Relaxed structures: Rb2LaNb2O7Cl

The amount of N in Rb2LaNb2O7Cl was varied, by putting it in place of one O atom (6-fold site) in cells of 26 and 13 atoms. In each cell the atoms and the lattice relaxed.

Rb2LaNb2O7Cl (P4/mmm), relaxed in r2SCAN:
{"group": "P4/mmm", "cell": {"a": 3.886, "c": 15.075}, "sites": [["Cl", "1d", 0.5, 0.5, 0.5], ["La", "1a", 0, 0, 0], ["Nb", "2h", 0.5, 0.5, 0.1518], ["O", "1c", 0.5, 0.5, 0], ["O", "2h", 0.5, 0.5, 0.2694], ["O", "4i", 0, 0.5, 0.1233], ["Rb", "2g", 0, 0, 0.3669]]}

Rb2LaNb2O7Cl (P4/mmm), relaxed in PBEsol:
{"group": "P4/mmm", "cell": {"a": 3.872, "c": 14.958}, "sites": [["Cl", "1d", 0.5, 0.5, 0.5], ["La", "1a", 0, 0, 0], ["Nb", "2h", 0.5, 0.5, 0.151], ["O", "1c", 0.5, 0.5, 0], ["O", "2h", 0.5, 0.5, 0.2698], ["O", "4i", 0, 0.5, 0.1223], ["Rb", "2g", 0, 0, 0.3677]]}

N substituting for O (6-fold site) in Rb2LaNb2O7Cl (P4/mmm), 7.14% N, spin-polarized, relaxed in r2SCAN:
{"group": "I4/mmm", "cell": {"a": 5.495, "c": 30.308}, "sites": [["Cl", "4e", 0, 0, 0.2504], ["La", "4c", 0, 0.5, 0], ["N", "2a", 0, 0, 0], ["Nb", "4e", 0, 0, 0.0769], ["Nb", "4e", 0, 0, 0.4238], ["O", "2b", 0, 0, 0.5], ["O", "4e", 0, 0, 0.1356], ["O", "4e", 0, 0, 0.3654], ["O", "16m", 0.2499, 0.2499, 0.0621], ["Rb", "8g", 0, 0.5, 0.1838]]}

N substituting for O (6-fold site) in Rb2LaNb2O7Cl (P4/mmm), 7.14% N, spin-polarized, relaxed in PBEsol:
{"group": "I4/mmm", "cell": {"a": 5.473, "c": 30.052}, "sites": [["Cl", "4e", 0, 0, 0.2503], ["La", "4c", 0, 0.5, 0], ["N", "2a", 0, 0, 0], ["Nb", "4e", 0, 0, 0.0765], ["Nb", "4e", 0, 0, 0.4241], ["O", "2b", 0, 0, 0.5], ["O", "4e", 0, 0, 0.1359], ["O", "4e", 0, 0, 0.365], ["O", "16m", 0.2499, 0.2499, 0.0618], ["Rb", "8g", 0, 0.5, 0.1842]]}

N substituting for O (6-fold site) in Rb2LaNb2O7Cl (P4/mmm), 14.3% N, spin-polarized, relaxed in r2SCAN:
{"group": "P4/mmm", "cell": {"a": 3.885, "c": 15.233}, "sites": [["Cl", "1d", 0.5, 0.5, 0.5], ["La", "1a", 0, 0, 0], ["N", "1c", 0.5, 0.5, 0], ["Nb", "2h", 0.5, 0.5, 0.1544], ["O", "2h", 0.5, 0.5, 0.2712], ["O", "4i", 0, 0.5, 0.1254], ["Rb", "2g", 0, 0, 0.3683]]}

N substituting for O (6-fold site) in Rb2LaNb2O7Cl (P4/mmm), 14.3% N, spin-polarized, relaxed in PBEsol:
{"group": "P4/mmm", "cell": {"a": 3.867, "c": 15.091}, "sites": [["Cl", "1d", 0.5, 0.5, 0.5], ["La", "1a", 0, 0, 0], ["N", "1c", 0.5, 0.5, 0], ["Nb", "2h", 0.5, 0.5, 0.1539], ["O", "2h", 0.5, 0.5, 0.2721], ["O", "4i", 0, 0.5, 0.1252], ["Rb", "2g", 0, 0, 0.3689]]}
